Relaxed structures: HfNbSe3Te

In HfNbSe3Te, every Nb atom was replaced by Zr or Sn. Each began in the structure of HfNbSe3Te, and the atoms and the lattice relaxed within its symmetry.

HfNbSe3Te (P3m1), relaxed in r2SCAN+rVV10 (our DFT code):
{"group": "P3m1", "cell": {"a": 3.668, "c": 12.782}, "sites": [["Hf", "1a", 0, 0, 0.0149], ["Nb", "1a", 0, 0, 0.4947], ["Se", "1b", "1/3", "2/3", 0.1365], ["Se", "1b", "1/3", "2/3", 0.6174], ["Se", "1c", "2/3", "1/3", 0.3719], ["Te", "1c", "2/3", "1/3", 0.8646]]}

HfNbSe3Te (P3m1), relaxed in rVV10 (our DFT code):
{"group": "P3m1", "cell": {"a": 3.711, "c": 12.806}, "sites": [["Hf", "1a", 0, 0, 0.015], ["Nb", "1a", 0, 0, 0.4947], ["Se", "1b", "1/3", "2/3", 0.1386], ["Se", "1b", "1/3", "2/3", 0.6196], ["Se", "1c", "2/3", "1/3", 0.3698], ["Te", "1c", "2/3", "1/3", 0.8623]]}

HfNbSe3Te (P3m1), relaxed in optB88-vdW (CP2K):
{"group": "P3m1", "cell": {"a": 3.71, "c": 12.928}, "sites": [["Hf", "1a", 0, 0, 0.0152], ["Nb", "1a", 0, 0, 0.4942], ["Se", "1b", "1/3", "2/3", 0.136], ["Se", "1b", "1/3", "2/3", 0.6175], ["Se", "1c", "2/3", "1/3", 0.371], ["Te", "1c", "2/3", "1/3", 0.866]]}

HfZrSe3Te (P3m1), relaxed in r2SCAN+rVV10 (our DFT code):
{"group": "P3m1", "cell": {"a": 3.821, "c": 12.701}, "sites": [["Hf", "1a", 0, 0, 0.0146], ["Se", "1b", "1/3", "2/3", 0.1312], ["Se", "1b", "1/3", "2/3", 0.6176], ["Se", "1c", "2/3", "1/3", 0.3725], ["Te", "1c", "2/3", "1/3", 0.869], ["Zr", "1a", 0, 0, 0.495]]}

HfSnSe3Te (P3m1), relaxed in r2SCAN+rVV10 (our DFT code):
{"group": "P3m1", "cell": {"a": 3.842, "c": 12.752}, "sites": [["Hf", "1a", 0, 0, 0.0143], ["Se", "1b", "1/3", "2/3", 0.1298], ["Se", "1b", "1/3", "2/3", 0.6187], ["Se", "1c", "2/3", "1/3", 0.3721], ["Sn", "1a", 0, 0, 0.4952], ["Te", "1c", "2/3", "1/3", 0.8699]]}

HfSnSe3Te (P3m1), relaxed in optB88-vdW (CP2K):
{"group": "P3m1", "cell": {"a": 3.906, "c": 12.801}, "sites": [["Hf", "1a", 0, 0, 0.015], ["Se", "1b", "1/3", "2/3", 0.1299], ["Se", "1b", "1/3", "2/3", 0.6214], ["Se", "1c", "2/3", "1/3", 0.3685], ["Sn", "1a", 0, 0, 0.4946], ["Te", "1c", "2/3", "1/3", 0.8707]]}
